Computed properties of YSc2InP4 (I4/mmm)

YSc2InP4 was modelled from YSc2GaN4 (I4/mmm; itself made from YSc3N4 by substitution) by replacing Ga by In, then replacing N by P.

Method
Structure relaxed by PBEsol in a DFT program. Relaxed separately: the machine-learned potential PET-MAD-S 1.6.

Computing times, on virtual CPUs of a shared Intel Xeon (Granite Rapids) server
Method | k-points | One run
PBEsol | 11×11×11 | 2 min on 1 CPU
PET-MAD-S 1.6 | n/a | under 1 s on 1 CPU
One run is the wall time to compute the 8-atom cell from scratch, at fixed geometry with those k-points, plus any analysis of its bands, orbitals and charges, which differs between methods.

The density of states is a broadened average over interpolated bands, and can be 20% or more from the value at the Fermi level itself. The formation energy's elemental references include orthorhombic P.

Structure
data_YSc2InP4
_symmetry_space_group_name_H-M 'I4/mmm'
_symmetry_Int_Tables_number 139
_cell_length_a 5.429
_cell_length_b 5.429
_cell_length_c 10.833
_cell_angle_alpha 90
_cell_angle_beta 90
_cell_angle_gamma 90
loop_
_atom_site_label
_atom_site_fract_x
_atom_site_fract_y
_atom_site_fract_z
P1 0 0.5 0
P2 0 0 0.2522
Sc1 0 0.5 0.25
In1 0 0 0.5
Y1 0 0 0

Properties
Formation energy (eV/atom): PBEsol gives −1.081, PET-MAD-S 1.6 gives −1.239
Volume per atom (Å³): PBEsol gives 19.95, PET-MAD-S 1.6 gives 20.64
Bulk modulus (GPa): PBEsol gives 94, PET-MAD-S 1.6 gives 91
Density of states at E_F (states/eV per atom): PBEsol gives 0.15
Shear modulus (GPa): PBEsol gives 50, PET-MAD-S 1.6 gives 48
Debye temperature from elasticity (K): PBEsol gives 416, PET-MAD-S 1.6 gives 410
Highest phonon at Γ (cm⁻¹): PBEsol gives 334, PET-MAD-S 1.6 gives 333

It has no band gap in PBEsol, and the states at the Fermi level are mainly P p and Sc d.

Stability
At 0 K, PBEsol finds no imaginary vibration at the zone centre, though PET-MAD-S 1.6 finds a vibration that is very soft or unstable.